Relaxed structures: Ge2Si3

One point defect at a time was put into Ge2Si3: Si vacancy (site 5 of 6); Si-on-Ge antisite (next to 4 Ge); Li interstitial. The perfect cell has 40 atoms. Its lattice was held, and the atoms relaxed.

A neutral Si vacancy (site 5 of 6) in Ge2Si3 (R3m), 40-atom cell, relaxed in PBE (GPAW):
{"group": "R3m", "cell": {"a": 7.9, "c": 48.352}, "sites": [["Ge", "3a", 0, 0, 0.2504], ["Ge", "3a", 0, 0, 0.3019], ["Ge", "3a", 0, 0, 0.499], ["Ge", "3a", 0, 0, 0.8882], ["Ge", "9b", 0.1669, 0.3339, 0.8341], ["Ge", "9b", 0.1685, 0.3371, 0.2335], ["Ge", "9b", 0.1692, 0.3385, 0.6342], ["Ge", "9b", 0.1752, 0.3505, 0.582], ["Si", "3a", 0, 0, 0.0508], ["Si", "3a", 0, 0, 0.1003], ["Si", "3a", 0, 0, 0.4484], ["Si", "3a", 0, 0, 0.6501], ["Si", "3a", 0, 0, 0.7], ["Si", "9b", 0.0002, 0.5001, 0.6521], ["Si", "9b", 0.0007, 0.5003, 0.7013], ["Si", "9b", 0.0019, 0.5009, 0.4497], ["Si", "9b", 0.1674, 0.3348, 0.3836], ["Si", "9b", 0.1674, 0.3348, 0.4331], ["Si", "9b", 0.1681, 0.3362, 0.1837]]}

A neutral Si-on-Ge antisite (next to 4 Ge) in Ge2Si3 (R3m), 40-atom cell, relaxed in PBE (GPAW):
{"group": "R3m", "cell": {"a": 7.9, "c": 48.352}, "sites": [["Ge", "3a", 0, 0, 0.3009], ["Ge", "3a", 0, 0, 0.4991], ["Ge", "3a", 0, 0, 0.899], ["Ge", "9b", 0, 0.5, 0.2505], ["Ge", "9b", 0.0046, 0.5023, 0.8993], ["Ge", "9b", 0.1667, 0.3335, 0.6353], ["Ge", "9b", 0.1668, 0.3336, 0.832], ["Si", "3a", 0, 0, 0.0499], ["Si", "3a", 0, 0, 0.0991], ["Si", "3a", 0, 0, 0.2504], ["Si", "3a", 0, 0, 0.4486], ["Si", "3a", 0, 0, 0.6521], ["Si", "3a", 0, 0, 0.7012], ["Si", "3a", 0, 0, 0.8489], ["Si", "9b", 0.0002, 0.5001, 0.0502], ["Si", "9b", 0.0003, 0.5002, 0.0994], ["Si", "9b", 0.0009, 0.5004, 0.8491], ["Si", "9b", 0.1668, 0.3335, 0.7816], ["Si", "9b", 0.167, 0.334, 0.0343], ["Si", "9b", 0.1672, 0.3344, 0.9852]]}

A neutral Li interstitial in Ge2Si3 (R3m), 40-atom cell, relaxed in PBE (GPAW):
{"group": "R3m", "cell": {"a": 7.9, "c": 48.352}, "sites": [["Ge", "3a", 0, 0, 0.2508], ["Ge", "3a", 0, 0, 0.3021], ["Ge", "3a", 0, 0, 0.4983], ["Ge", "3a", 0, 0, 0.8971], ["Ge", "9b", 0.0026, 0.5013, 0.8985], ["Ge", "9b", 0.0034, 0.5017, 0.2502], ["Ge", "9b", 0.008, 0.504, 0.3028], ["Ge", "9b", 0.1676, 0.3352, 0.8314], ["Li", "3a", 0, 0, 0.9497], ["Si", "3a", 0, 0, 0.0502], ["Si", "3a", 0, 0, 0.0992], ["Si", "3a", 0, 0, 0.4479], ["Si", "3a", 0, 0, 0.6543], ["Si", "3a", 0, 0, 0.703], ["Si", "3a", 0, 0, 0.8472], ["Si", "9b", 0.0004, 0.5002, 0.0994], ["Si", "9b", 0.0005, 0.5003, 0.7018], ["Si", "9b", 0.0016, 0.5008, 0.0503], ["Si", "9b", 0.1668, 0.3335, 0.781], ["Si", "9b", 0.1669, 0.3337, 0.1817], ["Si", "9b", 0.1676, 0.3351, 0.9862]]}
